Relaxed structures: CO2

One point defect at a time was put into CO2: O vacancy; C vacancy; C interstitial. The perfect cell has 24 atoms. Its lattice was held, and the atoms relaxed.

A neutral O vacancy in CO2 (P41212), 24-atom cell, relaxed in PBE (Quantum ESPRESSO):
23
Lattice="-4.0761 4.0761 0 -4.0761 -4.0761 0 4.0761 0 5.6454" pbc="T T T"
C -2.844 -2.854 0.021
O -2.958 -1.442 0.222
O -3.175 2.653 0.294
O -3.312 -3.472 1.205
O -3.097 0.604 1.159
C -3.234 -0.79 1.4
C -3.356 3.297 1.486
O -4.662 -0.957 1.677
O -2.536 -1.103 2.513
O -2.669 2.976 2.598
C -1.098 -1.237 2.753
C -1.242 2.819 2.839
O -0.979 -2.63 2.975
O -1.145 1.414 3.103
O -0.902 -0.629 3.98
O -0.961 3.488 4.011
C -0.764 -3.26 4.198
C -0.792 0.747 4.249
O -3.447 0.914 4.479
O 0.609 0.959 4.469
O -1.431 -2.845 5.355
O -1.443 1.001 5.475
C 1.233 1.276 5.638

A neutral C vacancy in CO2 (P41212), 24-atom cell, spin-polarized, relaxed in PBE (Quantum ESPRESSO):
{"group": "C2", "cell": {"a": 12.677, "b": 5.764, "c": 5.764, "beta": 117.05}, "sites": [["C", "2a", 0, 0.9312, 0], ["C", "4c", 0.1256, 0.7526, 0.8182], ["C", "4c", 0.1261, 0.2454, 0.3046], ["C", "4c", 0.2485, 0.0636, 0.7436], ["O", "4c", 0.0176, 0.7857, 0.8237], ["O", "4c", 0.0276, 0.2748, 0.321], ["O", "4c", 0.1053, 0.0521, 0.1286], ["O", "4c", 0.1142, 0.5655, 0.6738], ["O", "4c", 0.1431, 0.9537, 0.6859], ["O", "4c", 0.1492, 0.4365, 0.1739], ["O", "4c", 0.2302, 0.7321, 0.0544], ["O", "4c", 0.2335, 0.2024, 0.5279]]}

A neutral C interstitial in CO2 (P41212), 24-atom cell, relaxed in PBE (Quantum ESPRESSO):
25
Lattice="-4.0761 4.0761 0 -4.0761 -4.0761 0 4.0761 0 5.6454" pbc="T T T"
O -2.882 2.685 0.231
O -2.889 -1.369 0.267
O -3.169 -3.424 1.141
O -3.229 0.671 1.149
C -3.328 -0.735 1.387
C -3.296 3.315 1.366
O -0.614 -1.037 1.526
O -4.72 -0.879 1.618
O -2.665 -1.07 2.557
O -2.688 3.058 2.582
C -1.267 -1.317 2.693
C -1.271 2.863 2.775
O -1.164 -2.716 3.03
O -1.139 1.49 2.974
C -0.907 -0.545 3.93
O -0.872 3.435 3.946
C -0.798 -3.334 4.214
C -0.787 0.923 4.164
O 0.616 1.076 4.41
O -3.465 0.955 4.456
O -0.767 -1.156 4.937
O 2.579 0.846 5.431
O -1.427 1.225 5.362
C 1.268 -2.773 5.623
C 1.263 1.257 5.625
